Computed properties of MnSnN2 (I-42d)

This crystal was derived from CdGeN2 (I-42d) by replacing Ge by Sn, then replacing Cd by Zn, then replacing Zn by Mn.

How was it computed?
We optimised the atoms and lattice with plane-wave r2SCAN in our DFT code, keeping the symmetry. We then ran PBEsol+SOC (VASP) on the result. For comparison we relaxed it with PBEsol (our DFT code).

Computing times, on virtual CPUs of a shared AMD EPYC server
Method | k-points | One run
r2SCAN (our DFT code) | 11×11×11 | 3.5 min on 1 CPU
PBEsol (our DFT code) | 11×11×11 | 2.4 min on 1 CPU
PBEsol+SOC (VASP) | 11×11×11 | not given
LAK (VASP) | 11×11×11 | not given
TASK (VASP) | 11×11×11 | not given
HSE06 (our DFT code) | 10×10×10 | 2.6 min on 16 CPUs
PBEsol+DMFT (w2dynamics) | 10×10×10 | not given
One run is the wall time to compute the 8-atom cell from scratch, at fixed geometry with those k-points, plus any analysis of its bands, orbitals and charges, which differs between methods. DMFT's k-points and times are for primitive cells, which can have fewer atoms, and one run covers its bands and all the iterations of its loop.

The formation energy's elemental references include antiferromagnetic fcc Mn. The density of states is a broadened average over interpolated bands, and can be 20% or more from the value at the Fermi level itself. Bulk MnSnN2 was computed with parallel spins. At its relaxed geometry under PBEsol, the lower of two antiparallel starts ends about 325 meV per magnetic atom lower, so the moment, gap and stability given are not the ground state's.

Where are the atoms?
The crystal is tetragonal (I-42d). Its primitive cell in POSCAR format:
MnSnN2
1.0
-2.4342 2.4342 4.812
2.4342 -2.4342 4.812
2.4342 2.4342 -4.812
N Sn Mn
4 2 2
Direct
0.6174 0.625 0.4924
0.375 0.8674 0.9924
0.1326 0.125 0.5076
0.875 0.3826 0.0076
0.25 0.75 0.5
0.5 0.5 0
0.75 0.25 0.5
0 0 0

What does the calculation predict?
Property | r2SCAN | PBEsol | PBEsol+SOC
Formation energy (eV/atom) | −0.131 | 0.132 | n/a
Spin moment per atom (μB) | 1.25 | 1.22 | 1.24
Volume per atom (Å³) | 14.26 | 13.95 | n/a
Density of states at E_F (states/eV per atom) | 0.07 | 0.23 | 0.15

It has no band gap in r2SCAN, and the states at the Fermi level are mainly N p and Mn d. In VASP, PBEsol gives a formation energy of 0.090 eV/atom (while in our DFT code it gives 0.132 eV/atom). Dynamical mean-field theory (PBEsol+DMFT in w2dynamics; U = 6.8 eV and J = 0.76 eV on Mn d; a static U of 6 eV on N p) describes the paramagnet at 600 K. Such results depend on U and J, and a gap is typically 0.6 eV off. The paramagnet is an insulator, whose gap is set by a wide band with few states. It has a gap of about 0.5 eV and unscreened d moments of up to 4.7 μB.

What is known of its stability?
At 0 K, r2SCAN finds no imaginary vibration at the zone centre.